Ag2Au3Bi (R32)

Ag2Au3Bi was derived from Au5Sb (R32; itself made from Au5Sn by substitution) by replacing Sb by Bi, then replacing 40% of the Au by Ag in an ordered pattern.

VASP relaxed the cell in PBE, with PBE PAW potentials (Ag, Au, Bi_d), a 450 eV cutoff, Gaussian smearing of 0.1 eV. A copy was also relaxed with the machine-learned potential PET-OMat-S.

Computing times, on virtual CPUs of a shared server
Method | k-points | One run
PBE (VASP) | 9×9×9 | 3.6 min on 1 CPU
PET-OMat-S | n/a | under 1 s on 1 CPU
One run is the wall time to compute the 6-atom cell from scratch, at fixed geometry with those k-points, plus any analysis of its bands, orbitals and charges, which differs between methods.

The density of states is a broadened average over interpolated bands, and can be 20% or more from the value at the Fermi level itself.

data_Ag2Au3Bi
_symmetry_space_group_name_H-M 'R32'
_symmetry_Int_Tables_number 155
_cell_length_a 5.507
_cell_length_b 5.507
_cell_length_c 13.824
_cell_angle_alpha 90
_cell_angle_beta 90
_cell_angle_gamma 120
loop_
_atom_site_label
_atom_site_fract_x
_atom_site_fract_y
_atom_site_fract_z
Bi1 0 0 0
Ag1 0 0 0.3233
Au1 0 0.6972 0.5

Property | PBE | PET-OMat-S
Formation energy (eV/atom) | 0.022 | 0.018
Volume per atom (Å³) | 20.17 | 19.93
Bulk modulus (GPa) | n/a | 93
Density of states within 0.4 eV of E_F (states/eV per atom) | 0.26 | n/a

It has no band gap in PBE. Local-orbital LDA in the program SIESTA disagrees on the volume per atom, giving 18.09 Å³.

At 0 K, PET-OMat-S finds no imaginary vibration in a supercell of 48 atoms. In PBE it is unstable against its elements.